Relaxed structures: ZrSn2S3Se3

In ZrSn2S3Se3, one S atom in 12 (site 3 of 3) was replaced by P, Cl or As. All runs used one cell of 36 atoms, in which the atoms and the lattice relaxed.

ZrSn2S3Se3 (P3m1), relaxed in r2SCAN+D3(BJ):
{"group": "P3m1", "cell": {"a": 3.744, "c": 18.231}, "sites": [["S", "1b", "1/3", "2/3", 0.4115], ["S", "1b", "1/3", "2/3", 0.7463], ["S", "1c", "2/3", "1/3", 0.2571], ["Se", "1b", "1/3", "2/3", 0.0889], ["Se", "1c", "2/3", "1/3", 0.5799], ["Se", "1c", "2/3", "1/3", 0.9136], ["Sn", "1a", 0, 0, 0.0012], ["Sn", "1a", 0, 0, 0.6672], ["Zr", "1a", 0, 0, 0.3342]]}

ZrSn2S3Se3 (P3m1), relaxed in rVV10:
{"group": "P3m1", "cell": {"a": 3.814, "c": 18.054}, "sites": [["S", "1b", "1/3", "2/3", 0.2496], ["S", "1b", "1/3", "2/3", 0.5875], ["S", "1c", "2/3", "1/3", 0.7435], ["Se", "1b", "1/3", "2/3", 0.909], ["Se", "1c", "2/3", "1/3", 0.091], ["Se", "1c", "2/3", "1/3", 0.422], ["Sn", "1a", 0, 0, 0.0001], ["Sn", "1a", 0, 0, 0.3315], ["Zr", "1a", 0, 0, 0.6656]]}

P substituting for S (site 3 of 3) in ZrSn2S3Se3 (P3m1), 1 in 12, spin-polarized, relaxed in r2SCAN+D3(BJ):
{"group": "P3m1", "cell": {"a": 7.526, "c": 17.937}, "sites": [["P", "1a", 0, 0, 0.7491], ["S", "1a", 0, 0, 0.4124], ["S", "1c", "2/3", "1/3", 0.2565], ["S", "3d", 0.0001, 0.5, 0.4125], ["S", "3d", 0.0035, 0.5018, 0.7505], ["S", "3d", 0.1666, 0.3333, 0.2566], ["Se", "1a", 0, 0, 0.0868], ["Se", "1c", "2/3", "1/3", 0.5839], ["Se", "1c", "2/3", "1/3", 0.9095], ["Se", "3d", 0.0018, 0.5009, 0.0861], ["Se", "3d", 0.1652, 0.3303, 0.9084], ["Se", "3d", 0.1665, 0.3331, 0.5818], ["Sn", "1b", "1/3", "2/3", 0.6684], ["Sn", "1b", "1/3", "2/3", 0.9966], ["Sn", "3d", 0.3331, 0.1665, 0.9978], ["Sn", "3d", 0.3358, 0.1679, 0.6725], ["Zr", "1b", "1/3", "2/3", 0.3344], ["Zr", "3d", 0.3333, 0.1666, 0.3347]]}

Cl substituting for S (site 3 of 3) in ZrSn2S3Se3 (P3m1), 1 in 12, relaxed in r2SCAN+D3(BJ):
{"group": "P3m1", "cell": {"a": 7.51, "c": 18.248}, "sites": [["Cl", "1a", 0, 0, 0.7509], ["S", "1a", 0, 0, 0.4113], ["S", "1c", "2/3", "1/3", 0.2574], ["S", "3d", 0.0006, 0.5003, 0.4113], ["S", "3d", 0.1665, 0.3331, 0.2572], ["S", "3d", 0.5021, 0.0042, 0.7462], ["Se", "1a", 0, 0, 0.0897], ["Se", "1c", "2/3", "1/3", 0.5721], ["Se", "1c", "2/3", "1/3", 0.915], ["Se", "3d", 0.0001, 0.5, 0.0898], ["Se", "3d", 0.1661, 0.3321, 0.5807], ["Se", "3d", 0.1668, 0.3336, 0.9149], ["Sn", "1b", "1/3", "2/3", 0.0025], ["Sn", "1b", "1/3", "2/3", 0.6691], ["Sn", "3d", 0.3335, 0.1667, 0.0024], ["Sn", "3d", 0.3476, 0.1738, 0.6627], ["Zr", "1b", "1/3", "2/3", 0.3338], ["Zr", "3d", 0.3332, 0.1666, 0.3341]]}

Cl substituting for S (site 3 of 3) in ZrSn2S3Se3 (P3m1), 1 in 12, relaxed in rVV10:
{"group": "P3m1", "cell": {"a": 7.646, "c": 18.103}, "sites": [["Cl", "1a", 0, 0, 0.755], ["S", "1a", 0, 0, 0.4119], ["S", "1c", "2/3", "1/3", 0.2567], ["S", "3d", 0.0006, 0.5003, 0.4119], ["S", "3d", 0.1665, 0.3331, 0.2564], ["S", "3d", 0.5021, 0.0042, 0.7507], ["Se", "1a", 0, 0, 0.0917], ["Se", "1c", "2/3", "1/3", 0.57], ["Se", "1c", "2/3", "1/3", 0.9104], ["Se", "3d", 0.1665, 0.3329, 0.5789], ["Se", "3d", 0.1671, 0.3343, 0.9105], ["Se", "3d", 0.5001, 0.0001, 0.092], ["Sn", "1b", "1/3", "2/3", 0.0016], ["Sn", "1b", "1/3", "2/3", 0.6712], ["Sn", "3d", 0.3335, 0.1668, 0.0012], ["Sn", "3d", 0.3477, 0.1739, 0.6638], ["Zr", "1b", "1/3", "2/3", 0.3337], ["Zr", "3d", 0.333, 0.1665, 0.334]]}

As substituting for S (site 3 of 3) in ZrSn2S3Se3 (P3m1), 1 in 12, relaxed in r2SCAN+D3(BJ):
{"group": "P3m1", "cell": {"a": 7.524, "c": 17.985}, "sites": [["As", "1a", 0, 0, 0.7608], ["S", "1a", 0, 0, 0.4117], ["S", "1c", "2/3", "1/3", 0.2561], ["S", "3d", 0.0003, 0.5002, 0.4115], ["S", "3d", 0.0035, 0.5017, 0.751], ["S", "3d", 0.1665, 0.333, 0.256], ["Se", "1a", 0, 0, 0.0852], ["Se", "1c", "2/3", "1/3", 0.5854], ["Se", "1c", "2/3", "1/3", 0.9086], ["Se", "3d", 0.1664, 0.3328, 0.9076], ["Se", "3d", 0.168, 0.336, 0.5819], ["Se", "3d", 0.5004, 0.0007, 0.0854], ["Sn", "1b", "1/3", "2/3", 0.6702], ["Sn", "1b", "1/3", "2/3", 0.9975], ["Sn", "3d", 0.3333, 0.1666, 0.9965], ["Sn", "3d", 0.3333, 0.1667, 0.673], ["Zr", "1b", "1/3", "2/3", 0.3336], ["Zr", "3d", 0.3334, 0.1667, 0.3341]]}

As substituting for S (site 3 of 3) in ZrSn2S3Se3 (P3m1), 1 in 12, relaxed in rVV10:
{"group": "P3m1", "cell": {"a": 7.676, "c": 17.774}, "sites": [["As", "1a", 0, 0, 0.7686], ["S", "1a", 0, 0, 0.4127], ["S", "1c", "2/3", "1/3", 0.2557], ["S", "3d", 0.0008, 0.5004, 0.4124], ["S", "3d", 0.0052, 0.5026, 0.7552], ["S", "3d", 0.1663, 0.3327, 0.2552], ["Se", "1a", 0, 0, 0.087], ["Se", "1c", "2/3", "1/3", 0.5845], ["Se", "1c", "2/3", "1/3", 0.9033], ["Se", "3d", 0.1662, 0.3324, 0.9018], ["Se", "3d", 0.1674, 0.3348, 0.58], ["Se", "3d", 0.5012, 0.0023, 0.0873], ["Sn", "1b", "1/3", "2/3", 0.6706], ["Sn", "1b", "1/3", "2/3", 0.9975], ["Sn", "3d", 0.3329, 0.1664, 0.6747], ["Sn", "3d", 0.3329, 0.1664, 0.9945], ["Zr", "1b", "1/3", "2/3", 0.3332], ["Zr", "3d", 0.3335, 0.1668, 0.3344]]}
